Relaxed structures: LuF3

In LuF3 at 12 GPa, every Lu atom was replaced by Sc, Y or La. Each began in the structure of LuF3, and the atoms and the lattice relaxed at 12 GPa within its symmetry.

LuF3 (P-3m1), at 12 GPa, relaxed in PBEsol (VASP):
{"group": "P-3m1", "cell": {"a": 3.663, "c": 4.108}, "sites": [["F", "1a", 0, 0, 0], ["F", "2d", "1/3", "2/3", 0.6355], ["Lu", "1b", 0, 0, 0.5]]}

ScF3 (P-3m1), at 12 GPa, relaxed in PBEsol (VASP):
{"group": "P-3m1", "cell": {"a": 3.564, "c": 3.946}, "sites": [["F", "1a", 0, 0, 0], ["F", "2d", "1/3", "2/3", 0.6345], ["Sc", "1b", 0, 0, 0.5]]}

YF3 (P-3m1), at 12 GPa, relaxed in PBEsol (VASP):
{"group": "P-3m1", "cell": {"a": 3.749, "c": 4.211}, "sites": [["F", "1a", 0, 0, 0], ["F", "2d", "1/3", "2/3", 0.6393], ["Y", "1b", 0, 0, 0.5]]}

LaF3 (P-3m1), at 12 GPa, relaxed in PBEsol (VASP):
{"group": "P-3m1", "cell": {"a": 3.953, "c": 4.458}, "sites": [["F", "1a", 0, 0, 0], ["F", "2d", "1/3", "2/3", 0.6497], ["La", "1b", 0, 0, 0.5]]}
